Relaxed structures: In2Al2P3As

In In2Al2P3As, one Al atom in 8 (next to 3 As and 1 P) was replaced by Zn, Cd or Sn. All runs used one cell of 32 atoms, in which the atoms and the lattice relaxed.

In2Al2P3As (R3m), relaxed in PBE (GPAW):
{"group": "R3m", "cell": {"a": 4.091, "c": 40.025}, "sites": [["Al", "3a", 0, 0, 0.2484], ["Al", "3a", 0, 0, 0.7506], ["As", "3a", 0, 0, 0.935], ["In", "3a", 0, 0, 0.0015], ["In", "3a", 0, 0, 0.4992], ["P", "3a", 0, 0, 0.1891], ["P", "3a", 0, 0, 0.4348], ["P", "3a", 0, 0, 0.6913]]}

Zn substituting for Al (next to 3 As and 1 P) in In2Al2P3As (R3m), 1 in 8, relaxed in PBE (GPAW):
{"group": "R3m", "cell": {"a": 8.154, "c": 40.224}, "sites": [["Al", "3a", 0, 0, 0.2493], ["Al", "9b", 0.0002, 0.5001, 0.2495], ["Al", "9b", 0.1678, 0.3356, 0.0848], ["As", "3a", 0, 0, 0.0647], ["As", "9b", 0.1674, 0.3348, 0.3979], ["In", "3a", 0, 0, 0.5007], ["In", "3a", 0, 0, 0.9986], ["In", "9b", 0.0016, 0.5008, 0.9991], ["In", "9b", 0.0025, 0.5013, 0.5012], ["P", "3a", 0, 0, 0.3081], ["P", "3a", 0, 0, 0.5649], ["P", "3a", 0, 0, 0.8105], ["P", "9b", 0.0008, 0.5004, 0.3086], ["P", "9b", 0.001, 0.5005, 0.8106], ["P", "9b", 0.1668, 0.3336, 0.8986], ["Zn", "3a", 0, 0, 0.7523]]}

Cd substituting for Al (next to 3 As and 1 P) in In2Al2P3As (R3m), 1 in 8, spin-polarized, relaxed in PBE (GPAW):
{"group": "R3m", "cell": {"a": 8.189, "c": 40.427}, "sites": [["Al", "3a", 0, 0, 0.2492], ["Al", "9b", 0.0002, 0.5001, 0.2495], ["Al", "9b", 0.0003, 0.5002, 0.7519], ["As", "3a", 0, 0, 0.0646], ["As", "9b", 0.015, 0.5075, 0.0631], ["Cd", "3a", 0, 0, 0.7525], ["In", "3a", 0, 0, 0.5007], ["In", "3a", 0, 0, 0.9984], ["In", "9b", 0.0029, 0.5015, 0.9979], ["In", "9b", 0.1669, 0.3339, 0.8352], ["P", "3a", 0, 0, 0.3074], ["P", "3a", 0, 0, 0.5649], ["P", "3a", 0, 0, 0.8142], ["P", "9b", 0.0003, 0.5002, 0.3085], ["P", "9b", 0.0011, 0.5005, 0.8109], ["P", "9b", 0.1673, 0.3345, 0.899]]}

Sn substituting for Al (next to 3 As and 1 P) in In2Al2P3As (R3m), 1 in 8, relaxed in PBE (GPAW):
{"group": "R3m", "cell": {"a": 8.233, "c": 40.376}, "sites": [["Al", "3a", 0, 0, 0.7509], ["Al", "9b", 0.0001, 0.5, 0.7506], ["Al", "9b", 0.1682, 0.3364, 0.5808], ["As", "3a", 0, 0, 0.9351], ["As", "9b", 0.1778, 0.3555, 0.27], ["In", "3a", 0, 0, 0.0017], ["In", "3a", 0, 0, 0.4988], ["In", "9b", 0.004, 0.502, 0.4982], ["In", "9b", 0.1676, 0.3352, 0.3363], ["P", "3a", 0, 0, 0.1856], ["P", "3a", 0, 0, 0.4346], ["P", "3a", 0, 0, 0.6925], ["P", "9b", 0.0003, 0.5002, 0.1888], ["P", "9b", 0.0005, 0.5003, 0.4343], ["P", "9b", 0.0007, 0.5004, 0.6915], ["Sn", "3a", 0, 0, 0.249]]}
